Cubic Tl4FeF7 from first principles

The starting structure is that of Li4VF7 (F-43m), with V replaced by Fe, and Li replaced by Tl.

VASP relaxed the atoms and the lattice in PBE+U, with PBE PAW potentials (F, Fe_pv, Tl_d), a 520 eV cutoff, Gaussian smearing of 0.05 eV, U = 5.3 eV on Fe d and 4×4×4 k-points along the computed cell's own vectors. r2SCAN was run once at that geometry, with no U, from the same starting spins. The spins are collinear and spin–orbit coupling is left out, so no moment has an orbital part. An atom's moment is the part within a sphere round it, so the atoms' moments needn't add up to the cell's. In a test, such moments on V to Ni lay typically 0.2 to 0.4 μB from measured ordered moments. In a test, a search of spin orders like the one below ended with antiparallel spins for three in four known antiferromagnets, and with parallel ones for seven in eight ferromagnets.

Computing times, on virtual CPUs of a shared server
Method | k-points | Work | Runs | Total CPU time
PBE+U (VASP) | 4×4×4 | 1 cell of 12 atoms, relaxed | 6 | 4.5 h
r2SCAN (VASP) | 4×4×4 | 1 cell of 12 atoms, fixed geometry | 1 | 31 min
A total includes any relaxation, mostly from another method's geometry, and further runs for band edges, spin states, other properties or references, whose cells and meshes can differ.

A machine-learned potential finds that the relaxed structure, once disturbed, distorts and gains about 52 meV per atom or more. The PBE+U formation energy is against the pure elements, each relaxed by the same method but with no U on Fe. It includes the fitted corrections of Wang et al. (2021) that the Materials Project uses: −0.462 eV for each F and −2.256 eV for each Fe. In a test on known compounds, such values lay typically 0.05 eV per atom from measured enthalpies, and over 0.18 in one case of ten. It doesn't show whether the crystal is stable against other compounds.

The crystal is cubic, F-43m (No. 216), with a = 10.627 Å. These and the sites are of the conventional cell, and the computed one has 12 atoms.

Element | Site | Position | Spin moment in PBE+U (μB) | Spin moment in r2SCAN (μB)
F | 24f | 0, 0, 0.3127 | 0.07 | 0.10
F | 4d | 1/4, 1/4, 3/4 | 0.00 | 0.00
Fe | 4b | 0, 0, 1/2 | 4.42 | 4.29
Tl | 16e | 0.1162, 0.1162, 0.8838 | 0.01 | 0.01

Property | Method and value
Net spin moment of the 12-atom cell | PBE+U gives 5.00 μB, r2SCAN gives 5.00 μB
Formation energy | PBE+U gives −2.173 eV/atom
Volume | PBE+U gives 25.00 Å³ per atom

In PBE+U the state given has parallel spins, and a gap at the computed k-points. Its spins started with sizes of 5 μB on Fe. The crystal was first relaxed from a start with parallel spins, and two other patterns of signs were then tried at that geometry. The first state is the one given. The nearest other had antiparallel spins that cancel, and lay within 1 meV per atom of Fe of it, above or below. So small a difference leaves the true order open. The relaxation kept the symmetry of the atoms and their starting spins. Any distortions of under 0.02 Å were then averaged out.